Orthorhombic HfZr2Al from first principles

The starting structure is that of HfZr (P-6m2), with half of the Hf replaced by Al in one ordered arrangement.

We optimised the atoms and lattice with plane-wave PBEsol, keeping the symmetry. For comparison we relaxed it with the machine-learned potential SevenNet-0.

Computing times, on virtual CPUs of a shared Intel Xeon (Granite Rapids) server
Method | k-points | One run
PBEsol | 12×8×7 | 83 s on 1 CPU
r2SCAN | 12×8×7 | 1.7 min on 1 CPU
SevenNet-0 | n/a | under 1 s on 1 CPU
One run is the wall time to compute the 4-atom cell from scratch, at fixed geometry with those k-points, plus any analysis of its bands, orbitals and charges, which differs between methods.

The density of states is a broadened average over interpolated bands, and can be 20% or more from the value at the Fermi level itself. The Fermi velocity is from interpolated bands, which at times puts it 10 to 20% too low.

Property | PBEsol | SevenNet-0
Formation energy (eV/atom) | −0.173 | −0.195
Volume per atom (Å³) | 20.52 | 21.26
Bulk modulus (GPa) | n/a | 96
Density of states at E_F (states/eV per atom) | 0.92 | n/a
Mean Fermi velocity (10⁵ m/s) | 2.6 | n/a

It has no band gap in PBEsol, and the states at the Fermi level are mainly Zr d and Hf d.

At 0 K, SevenNet-0 finds no imaginary vibration in a supercell of 64 atoms.

data_HfZr2Al
_symmetry_space_group_name_H-M 'Pmm2'
_symmetry_Int_Tables_number 25
_cell_length_a 3.082
_cell_length_b 5.014
_cell_length_c 5.311
_cell_angle_alpha 90
_cell_angle_beta 90
_cell_angle_gamma 90
loop_
_atom_site_label
_atom_site_fract_x
_atom_site_fract_y
_atom_site_fract_z
Al1 0 0.5 0.6627
Zr1 0 0 0.0029
Zr2 0.5 0 0.5128
Hf1 0.5 0.5 0.155